Relaxed structures: TiNiSi

Superlattices of TiNiSi and TiNiGe were built with (111) interfaces. Each has n planes of Si and then n of Ge, and n was varied. Indices refer to the conventional cell of the ordered crystal (F-43m). Each stands free: its atoms and lattice relaxed, so the two kinds of layer share one in-plane lattice. The two pure crystals are given unstrained, in the same structure.

Ti2Ni2SiGe (R3m), 2 + 2 superlattice, relaxed in PBEsol (VASP):
{"group": "R3m", "cell": {"a": 3.927, "c": 38.493}, "sites": [["Ge", "3a", 0, 0, 0.3129], ["Ge", "3a", 0, 0, 0.5621], ["Ni", "3a", 0, 0, 0.0013], ["Ni", "3a", 0, 0, 0.2499], ["Ni", "3a", 0, 0, 0.4988], ["Ni", "3a", 0, 0, 0.7501], ["Si", "3a", 0, 0, 0.0629], ["Si", "3a", 0, 0, 0.8121], ["Ti", "3a", 0, 0, 0.1867], ["Ti", "3a", 0, 0, 0.4372], ["Ti", "3a", 0, 0, 0.6883], ["Ti", "3a", 0, 0, 0.9378]]}
